Trigonal Ni2AgIn4 from first principles

Ni2AgIn4 was modelled from Ni2AuIn4 (R-3m) by replacing Au by Ag.

How was it computed?
The DFT code relaxed the cell in r2SCAN, with the DFT code's soft PAW datasets, plane waves to 500 eV, Gaussian smearing of 0.1 eV. A copy was also relaxed with the hybrid HSE06, PBEsol and the machine-learned potential SevenNet-0.

Computing times, on virtual CPUs of a shared AMD EPYC server
Method | k-points | One run
r2SCAN | 11×11×11 | 2.2 min on 1 CPU
PBEsol | 11×11×11 | 90 s on 1 CPU
r2SCAN (second run) | 11×11×11 | 2.4 min on 2 CPUs
HSE06 | 9×9×9 | 46 s on 16 CPUs
SevenNet-0 | n/a | under 1 s on 1 CPU
PBEsol+DMFT (w2dynamics) | 10×10×10 | not given
One run is the wall time to compute the 7-atom cell from scratch, at fixed geometry with those k-points, plus any analysis of its bands, orbitals and charges, which differs between methods. DMFT's k-points and times are for primitive cells, which can have fewer atoms, and one run covers its bands and all the iterations of its loop.

The properties listed below are for a state with no moment on Ni. HSE06 tends to make a metal's bands too wide and its moments too large, so a GGA is often nearer to measurement. The density of states is a broadened average over interpolated bands, and can be 20% or more from the value at the Fermi level itself.

Where are the atoms?
{"space_group": "R-3m (No. 166, hexagonal axes)", "abc_angstrom": [4.215, 4.215, 27.165], "angles": [90, 90, 120], "sites": [["Ni", "6c", 0, 0, 0.0979], ["In", "6c", 0, 0, 0.1986], ["In", "6c", 0, 0, 0.3929], ["Ag", "3a", 0, 0, 0]]}

What does the calculation predict?
Property | r2SCAN | HSE06 | PBEsol | SevenNet-0
Formation energy (eV/atom) | −0.078 | −0.088 | −0.059 | −0.094
Volume per atom (Å³) | 19.91 | 20.05 | 19.46 | 20.13
Bulk modulus (GPa) | 81 | n/a | 86 | 74
Density of states at E_F (states/eV per atom) | 0.45 | 0.36 | 0.47 | n/a
Shear modulus (GPa) | 28 | n/a | 28 | 19
Debye temperature from elasticity (K) | 227 | n/a | 228 | 187
Highest phonon at Γ (cm⁻¹) | n/a | n/a | 195 | 175

It has no band gap in r2SCAN, and the states at the Fermi level are mainly In p and Ni d. It has none in HSE06 either. Dynamical mean-field theory (PBEsol+DMFT in w2dynamics; U = 8.5 eV and J = 0.93 eV on Ni d) describes the paramagnet at 600 K. Such results depend on U and J. The paramagnet is a Fermi liquid. It has a mass enhancement of 1.1 and no large unscreened d moment.

What is known of its stability?
At 0 K, PBEsol finds no imaginary vibration at the zone centre.